Relaxed structures: GaAl3As3Sb

In GaAl3As3Sb, every Ga atom was replaced by B or In. Each began in the structure of GaAl3As3Sb, and the atoms and the lattice relaxed within its symmetry.

GaAl3As3Sb (Ima2), relaxed in LAK (VASP):
{"group": "Ima2", "cell": {"a": 8.307, "b": 8.308, "c": 11.758}, "sites": [["Al", "4a", 0, 0, 0.0069], ["Al", "4a", 0, 0, 0.4945], ["Al", "4b", 0.25, 0.7396, 0.7607], ["As", "4b", 0.25, 0.5012, 0.6306], ["As", "8c", 0.0009, 0.7493, 0.3811], ["Ga", "4b", 0.25, 0.2415, 0.2594], ["Sb", "4b", 0.25, 0.5014, 0.1303]]}

GaAl3As3Sb (Ima2), relaxed in PBE+D3(BJ) (CP2K):
{"group": "Ima2", "cell": {"a": 8.205, "b": 8.208, "c": 11.611}, "sites": [["Al", "4a", 0, 0, 0.0068], ["Al", "4a", 0, 0, 0.4948], ["Al", "4b", 0.25, 0.7396, 0.7615], ["As", "4b", 0.25, 0.502, 0.6303], ["As", "8c", 0.0001, 0.7487, 0.3811], ["Ga", "4b", 0.25, 0.2407, 0.2585], ["Sb", "4b", 0.25, 0.502, 0.1306]]}

BAl3As3Sb (Ima2), relaxed in PBE+D3(BJ) (CP2K):
{"group": "Ima2", "cell": {"a": 7.873, "b": 7.918, "c": 11.182}, "sites": [["Al", "4a", 0, 0, 0.0079], ["Al", "4a", 0, 0, 0.4923], ["Al", "4b", 0.25, 0.7362, 0.7617], ["As", "4b", 0.25, 0.0238, 0.1432], ["As", "8c", 0.023, 0.2478, 0.8703], ["B", "4b", 0.25, 0.2448, 0.2586], ["Sb", "4b", 0.25, 0.0148, 0.6403]]}

InAl3As3Sb (Ima2), relaxed in LAK (VASP):
{"group": "Ima2", "cell": {"a": 8.46, "b": 8.451, "c": 11.971}, "sites": [["Al", "4a", 0, 0, 0.5053], ["Al", "4a", 0, 0, 0.9929], ["Al", "4b", 0.25, 0.7392, 0.2384], ["As", "4b", 0.25, 0.51, 0.374], ["As", "8c", 0.0098, 0.7491, 0.6144], ["In", "4b", 0.25, 0.2435, 0.7416], ["Sb", "4b", 0.25, 0.5123, 0.8746]]}

InAl3As3Sb (Ima2), relaxed in PBE+D3(BJ) (CP2K):
{"group": "Ima2", "cell": {"a": 8.356, "b": 8.341, "c": 11.81}, "sites": [["Al", "4a", 0, 0, 0.0067], ["Al", "4a", 0, 0, 0.4952], ["Al", "4b", 0.25, 0.7402, 0.7607], ["As", "4b", 0.25, 0.5112, 0.625], ["As", "8c", 0.0105, 0.7487, 0.3857], ["In", "4b", 0.25, 0.2404, 0.2596], ["Sb", "4b", 0.25, 0.5099, 0.126]]}

InAl3As3Sb (Ima2), held on the lattice of GaAl3As3Sb, relaxed in PBEsol (VASP):
{"group": "Ima2", "cell": {"a": 8.197, "b": 8.204, "c": 11.606}, "sites": [["Al", "4a", 0, 0, 0.5071], ["Al", "4a", 0, 0, 0.994], ["Al", "4b", 0.25, 0.739, 0.2615], ["As", "4b", 0.25, 0.5105, 0.1254], ["As", "8c", 0.0094, 0.7475, 0.8856], ["In", "4b", 0.25, 0.2413, 0.759], ["Sb", "4b", 0.25, 0.511, 0.6264]]}

InAl3As3Sb (Ima2), held on the lattice of GaAl3As3Sb, relaxed in PBE+D3(BJ) (CP2K):
{"group": "Ima2", "cell": {"a": 8.205, "b": 8.208, "c": 11.611}, "sites": [["Al", "4a", 0, 0, 0.5068], ["Al", "4a", 0, 0, 0.9946], ["Al", "4b", 0.25, 0.74, 0.2608], ["As", "4b", 0.25, 0.5119, 0.1246], ["As", "8c", 0.0108, 0.7479, 0.886], ["In", "4b", 0.25, 0.2396, 0.7596], ["Sb", "4b", 0.25, 0.5101, 0.6262]]}
